Relaxed structures: Sn2BiTaO6

In Sn2BiTaO6, one Ta atom in 4 was replaced by Zr or Hf. All runs used one cell of 40 atoms, in which the atoms and the lattice relaxed.

Zr substituting for Ta in Sn2BiTaO6 (R3), 1 in 4, relaxed in r2SCAN+rVV10:
{"group": "R3", "cell": {"a": 11.09, "c": 19.531}, "sites": [["Bi", "3a", 0, 0, 0.3105], ["Bi", "9b", 0.0017, 0.5047, 0.3416], ["O", "9b", 0.0141, 0.1741, 0.9424], ["O", "9b", 0.0197, 0.6794, 0.9438], ["O", "9b", 0.0286, 0.3511, 0.0574], ["O", "9b", 0.0376, 0.8546, 0.0579], ["O", "9b", 0.1352, 0.4603, 0.9343], ["O", "9b", 0.1524, 0.002, 0.6166], ["O", "9b", 0.1726, 0.1574, 0.3798], ["O", "9b", 0.1758, 0.1525, 0.7347], ["Sn", "3a", 0, 0, 0.1115], ["Sn", "3a", 0, 0, 0.8875], ["Sn", "9b", 0.0312, 0.5176, 0.1099], ["Sn", "9b", 0.1788, 0.3585, 0.223], ["Ta", "9b", 0.0015, 0.495, 0.6613], ["Zr", "3a", 0, 0, 0.6822]]}

Zr substituting for Ta in Sn2BiTaO6 (R3), 1 in 4, relaxed in rVV10:
{"group": "R3", "cell": {"a": 11.355, "c": 19.146}, "sites": [["Bi", "3a", 0, 0, 0.3207], ["Bi", "9b", 0.0018, 0.5032, 0.341], ["O", "9b", 0.0166, 0.1784, 0.9401], ["O", "9b", 0.0208, 0.6829, 0.9414], ["O", "9b", 0.0267, 0.3466, 0.0597], ["O", "9b", 0.033, 0.8496, 0.0598], ["O", "9b", 0.1462, 0.4664, 0.9344], ["O", "9b", 0.1548, 0.0036, 0.6115], ["O", "9b", 0.1669, 0.1505, 0.735], ["O", "9b", 0.1696, 0.6835, 0.0524], ["Sn", "3a", 0, 0, 0.1145], ["Sn", "3a", 0, 0, 0.8838], ["Sn", "9b", 0.0194, 0.5116, 0.1132], ["Sn", "9b", 0.1731, 0.3479, 0.2191], ["Ta", "9b", 0.0022, 0.4975, 0.6614], ["Zr", "3a", 0, 0, 0.6744]]}

Hf substituting for Ta in Sn2BiTaO6 (R3), 1 in 4, relaxed in r2SCAN+rVV10:
{"group": "R3", "cell": {"a": 11.083, "c": 19.55}, "sites": [["Bi", "3a", 0, 0, 0.3117], ["Bi", "9b", 0.002, 0.5046, 0.3415], ["Hf", "3a", 0, 0, 0.6804], ["O", "9b", 0.0147, 0.1742, 0.9425], ["O", "9b", 0.0198, 0.6792, 0.9439], ["O", "9b", 0.0282, 0.3509, 0.0575], ["O", "9b", 0.0373, 0.8543, 0.0581], ["O", "9b", 0.1356, 0.4607, 0.9349], ["O", "9b", 0.1518, 0.0017, 0.6161], ["O", "9b", 0.1733, 0.1585, 0.3804], ["O", "9b", 0.1733, 0.1508, 0.7337], ["Sn", "3a", 0, 0, 0.1117], ["Sn", "3a", 0, 0, 0.8875], ["Sn", "9b", 0.0285, 0.5164, 0.1098], ["Sn", "9b", 0.1784, 0.3578, 0.223], ["Ta", "9b", 0.0015, 0.4954, 0.6616]]}

Hf substituting for Ta in Sn2BiTaO6 (R3), 1 in 4, relaxed in rVV10:
{"group": "R3", "cell": {"a": 11.35, "c": 19.154}, "sites": [["Bi", "3a", 0, 0, 0.3223], ["Bi", "9b", 0.002, 0.5029, 0.3405], ["Hf", "3a", 0, 0, 0.6734], ["O", "9b", 0.0174, 0.179, 0.9399], ["O", "9b", 0.021, 0.6826, 0.9414], ["O", "9b", 0.0264, 0.3465, 0.0597], ["O", "9b", 0.0326, 0.8495, 0.0597], ["O", "9b", 0.1471, 0.4673, 0.935], ["O", "9b", 0.1542, 0.0035, 0.6112], ["O", "9b", 0.165, 0.1495, 0.7341], ["O", "9b", 0.1682, 0.6831, 0.0532], ["Sn", "3a", 0, 0, 0.1145], ["Sn", "3a", 0, 0, 0.8838], ["Sn", "9b", 0.0169, 0.5102, 0.1132], ["Sn", "9b", 0.1726, 0.3471, 0.2191], ["Ta", "9b", 0.0021, 0.4979, 0.6616]]}
